Relaxed structures: TaWO4

The amount of Br in TaWO4 was varied, by putting it in place of one O atom (next to 2 Ta and 1 W) in cells of 24, 12 and 6 atoms. In each cell the atoms and the lattice relaxed.

TaWO4 (Cmmm), relaxed in SCAN (VASP):
{"group": "Cmmm", "cell": {"a": 7.011, "b": 7.042, "c": 2.744}, "sites": [["O", "4g", 0.2194, 0.5, 0], ["O", "4j", 0, 0.2154, 0.5], ["Ta", "2c", 0, 0.5, 0.5], ["W", "2a", 0, 0, 0]]}

Br substituting for O (next to 2 Ta and 1 W) in TaWO4 (Cmmm), 6.25% Br, relaxed in r2SCAN (VASP):
{"group": "Imm2", "cell": {"a": 6.898, "b": 11.591, "c": 7.256}, "sites": [["Br", "2a", 0, 0, 0.2757], ["O", "2a", 0, 0, 0.6812], ["O", "2b", 0, 0.5, 0.2874], ["O", "2b", 0, 0.5, 0.7225], ["O", "4d", 0, 0.2557, 0.2802], ["O", "4d", 0, 0.2646, 0.7292], ["O", "8e", 0.2031, 0.1251, 0.9885], ["O", "8e", 0.2164, 0.3769, 0.0224], ["Ta", "4d", 0, 0.1567, 0.5098], ["Ta", "4d", 0, 0.3791, 0.5039], ["W", "2a", 0, 0, 0.9314], ["W", "2b", 0, 0.5, 0.0096], ["W", "4d", 0, 0.2588, 0.0011]]}

Br substituting for O (next to 2 Ta and 1 W) in TaWO4 (Cmmm), 6.25% Br, relaxed in PBEsol (VASP):
{"group": "Imm2", "cell": {"a": 6.95, "b": 11.413, "c": 7.219}, "sites": [["Br", "2a", 0, 0, 0.7236], ["O", "2a", 0, 0, 0.3168], ["O", "2b", 0, 0.5, 0.2739], ["O", "2b", 0, 0.5, 0.7148], ["O", "4d", 0, 0.2507, 0.7173], ["O", "4d", 0, 0.2649, 0.2698], ["O", "8e", 0.2101, 0.1251, 0.0178], ["O", "8e", 0.2143, 0.3752, 0.9839], ["Ta", "4d", 0, 0.1527, 0.483], ["Ta", "4d", 0, 0.381, 0.4948], ["W", "2a", 0, 0, 0.0574], ["W", "2b", 0, 0.5, 0.9913], ["W", "4d", 0, 0.2529, 0.993]]}

Br substituting for O (next to 2 Ta and 1 W) in TaWO4 (Cmmm), 12.5% Br, relaxed in r2SCAN (VASP):
12
Lattice="0 0 -5.9551 3.4113 -3.7914 2.9775 -3.4113 -3.7914 2.9775" pbc="T T T"
O 0 -2.248 -2.978
Ta 0 -3.904 -1.734
O -2.039 -3.837 -1.528
O 2.039 -3.837 -1.528
W 0 -7.153 0
O 0 -5.271 0
Br 0 -2.118 0
O -2.039 -3.837 1.528
O 2.039 -3.837 1.528
Ta 0 -3.904 1.734
W 0 -7.542 2.978
O 0 -5.591 2.978

Br substituting for O (next to 2 Ta and 1 W) in TaWO4 (Cmmm), 12.5% Br, relaxed in PBEsol (VASP):
12
Lattice="0 0 -5.8485 3.4337 -3.7766 2.9242 -3.4337 -3.7766 2.9242" pbc="T T T"
O 0 -2.24 -2.924
Ta 0 -3.897 -1.671
O -2.026 -3.804 -1.486
O 2.026 -3.804 -1.486
W 0 -7.168 0
O 0 -5.269 0
Br 0 -2.088 0
O -2.026 -3.804 1.486
O 2.026 -3.804 1.486
Ta 0 -3.897 1.67
W 0 -7.529 2.924
O 0 -5.567 2.924

Br substituting for O (next to 2 Ta and 1 W) in TaWO4 (Cmmm), 25% Br, relaxed in r2SCAN (VASP) (doubtful):
6
Lattice="0 0 -2.8726 3.445 -4.2247 0 -3.445 -4.2247 0" pbc="T T T"
Ta 0 -4.567 -1.436
O -1.99 -4.223 -1.436
O 1.99 -4.223 -1.436
W 0 -8.079 0
O 0 -6.124 0
Br 0 -2.356 0

Br substituting for O (next to 2 Ta and 1 W) in TaWO4 (Cmmm), 25% Br, relaxed in PBEsol (VASP):
6
Lattice="0 0 -2.8533 3.464 -4.1318 0 -3.464 -4.1318 0" pbc="T T T"
Ta 0 -4.474 -1.427
O -1.971 -4.088 -1.427
O 1.971 -4.088 -1.427
W 0 -7.983 0
O 0 -6.011 0
Br 0 -2.28 0

Br substituting for O (next to 2 Ta and 1 W) in TaWO4 (Cmmm), 25% Br, relaxed in SCAN (VASP):
6
Lattice="0 0 -2.8523 3.4273 -4.2217 0 -3.4273 -4.2217 0" pbc="T T T"
Ta 0 -4.564 -1.426
O -1.987 -4.223 -1.426
O 1.987 -4.223 -1.426
W 0 -8.061 0
O 0 -6.123 0
Br 0 -2.358 0
